Relaxed structures: BaCaW2O8

In BaCaW2O8 at 15 GPa, every Ba atom was replaced by Sr or Pb. Each began in the structure of BaCaW2O8, and the atoms and the lattice relaxed at 15 GPa within its symmetry.

BaCaW2O8 (I-4), at 15 GPa, relaxed in r2SCAN+SOC (our DFT code):
{"group": "I-4", "cell": {"a": 5.26, "c": 11.149}, "sites": [["Ba", "2d", 0, 0.5, 0.75], ["Ca", "2b", 0, 0, 0.5], ["O", "8g", 0.1424, 0.7373, 0.3416], ["O", "8g", 0.1778, 0.2238, 0.916], ["W", "2a", 0, 0, 0], ["W", "2c", 0, 0.5, 0.25]]}

SrCaW2O8 (I-4), at 15 GPa, relaxed in r2SCAN (our DFT code):
{"group": "I-4", "cell": {"a": 5.142, "c": 10.925}, "sites": [["Ca", "2b", 0, 0, 0.5], ["O", "8g", 0.159, 0.7382, 0.3415], ["O", "8g", 0.1738, 0.2336, 0.9125], ["Sr", "2d", 0, 0.5, 0.75], ["W", "2a", 0, 0, 0], ["W", "2c", 0, 0.5, 0.25]]}

SrCaW2O8 (I-4), at 15 GPa, relaxed in PBEsol (VASP):
{"group": "I-4", "cell": {"a": 5.133, "c": 10.791}, "sites": [["Ca", "2b", 0, 0, 0.5], ["O", "8g", 0.165, 0.7373, 0.3435], ["O", "8g", 0.1801, 0.2321, 0.9104], ["Sr", "2d", 0, 0.5, 0.75], ["W", "2a", 0, 0, 0], ["W", "2c", 0, 0.5, 0.25]]}

SrCaW2O8 (I-4), at 15 GPa, relaxed in PBE (our DFT code):
{"group": "I-4", "cell": {"a": 5.173, "c": 11.032}, "sites": [["Ca", "2b", 0, 0, 0.5], ["O", "8g", 0.1572, 0.7397, 0.341], ["O", "8g", 0.1717, 0.2352, 0.9128], ["Sr", "2d", 0, 0.5, 0.75], ["W", "2a", 0, 0, 0], ["W", "2c", 0, 0.5, 0.25]]}

SrCaW2O8 (I-4), at 15 GPa, relaxed in r2SCAN+SOC (our DFT code):
{"group": "I-4", "cell": {"a": 5.141, "c": 10.929}, "sites": [["Ca", "2b", 0, 0, 0.5], ["O", "8g", 0.1587, 0.7382, 0.3414], ["O", "8g", 0.1735, 0.2337, 0.9126], ["Sr", "2d", 0, 0.5, 0.75], ["W", "2a", 0, 0, 0], ["W", "2c", 0, 0.5, 0.25]]}

CaPbW2O8 (I-4), at 15 GPa, relaxed in r2SCAN (our DFT code):
{"group": "I-4", "cell": {"a": 5.176, "c": 10.956}, "sites": [["Ca", "2b", 0, 0, 0.5], ["O", "8g", 0.1564, 0.7374, 0.3418], ["O", "8g", 0.1764, 0.2303, 0.9131], ["Pb", "2d", 0, 0.5, 0.75], ["W", "2a", 0, 0, 0], ["W", "2c", 0, 0.5, 0.25]]}

CaPbW2O8 (I-4), at 15 GPa, relaxed in PBEsol (VASP):
{"group": "I-4", "cell": {"a": 5.167, "c": 10.793}, "sites": [["Ca", "2b", 0, 0, 0.5], ["O", "8g", 0.1634, 0.7365, 0.3439], ["O", "8g", 0.183, 0.2285, 0.9107], ["Pb", "2d", 0, 0.5, 0.75], ["W", "2a", 0, 0, 0], ["W", "2c", 0, 0.5, 0.25]]}

CaPbW2O8 (I-4), at 15 GPa, relaxed in PBE (our DFT code):
{"group": "I-4", "cell": {"a": 5.21, "c": 11.073}, "sites": [["Ca", "2b", 0, 0, 0.5], ["O", "8g", 0.1541, 0.7387, 0.3414], ["O", "8g", 0.1747, 0.2316, 0.9136], ["Pb", "2d", 0, 0.5, 0.75], ["W", "2a", 0, 0, 0], ["W", "2c", 0, 0.5, 0.25]]}

CaPbW2O8 (I-4), at 15 GPa, relaxed in r2SCAN+SOC (our DFT code):
{"group": "I-4", "cell": {"a": 5.174, "c": 10.954}, "sites": [["Ca", "2b", 0, 0, 0.5], ["O", "8g", 0.1563, 0.7374, 0.3417], ["O", "8g", 0.1763, 0.2304, 0.9131], ["Pb", "2d", 0, 0.5, 0.75], ["W", "2a", 0, 0, 0], ["W", "2c", 0, 0.5, 0.25]]}
